Computed properties of CoAuNi2Ge4 (Pm)

CoAuNi2Ge4 was built from CoPdNi2Ge4 (Pm; itself made from NiGe by substitution) by replacing Pd by Au.

PBEsol: plane-wave DFT (VASP), gave the structure
MACE-MPA-0: machine-learned potential, relaxed for itself

Computing times, on virtual CPUs of a shared server
Method | k-points | One run
PBEsol (VASP) | 7×11×6 | not given
r2SCAN (GPAW) | 7×11×6 | 4.4 min on 8 CPUs
MACE-MPA-0 | n/a | under 1 s on 1 CPU
One run is the wall time to compute the 8-atom cell from scratch, at fixed geometry with those k-points, plus any analysis of its bands, orbitals and charges, which differs between methods.

The density of states is a broadened average over interpolated bands, and can be 20% or more from the value at the Fermi level itself. The properties listed below are for a state with no moment on Co or Ni.

Property | Method and value
Formation energy (eV/atom) | PBEsol gives −0.236, MACE-MPA-0 gives −0.164
Volume per atom (Å³) | PBEsol gives 14.16, MACE-MPA-0 gives 14.83
Bulk modulus (GPa) | MACE-MPA-0 gives 112
Density of states at E_F (states/eV per atom) | PBEsol gives 0.34

It has no band gap in PBEsol.

At 0 K, MACE-MPA-0 finds no imaginary vibration in a supercell of 64 atoms.

The crystal is monoclinic, Pm (No. 6), with a = 5.438 Å, b = 3.520 Å, c = 5.919 Å, β = 90.6°. Its sites are Co 1b (0.499, 1/2, 0.683); Ni 1a (0.518, 0, 0.306), 1a (0.000, 0, 0.198); Ge 1a (0.653, 0, 0.919), 1b (0.320, 1/2, 0.109), 1a (0.215, 0, 0.568), 1b (0.802, 1/2, 0.401); Au 1b (0.993, 1/2, 0.816).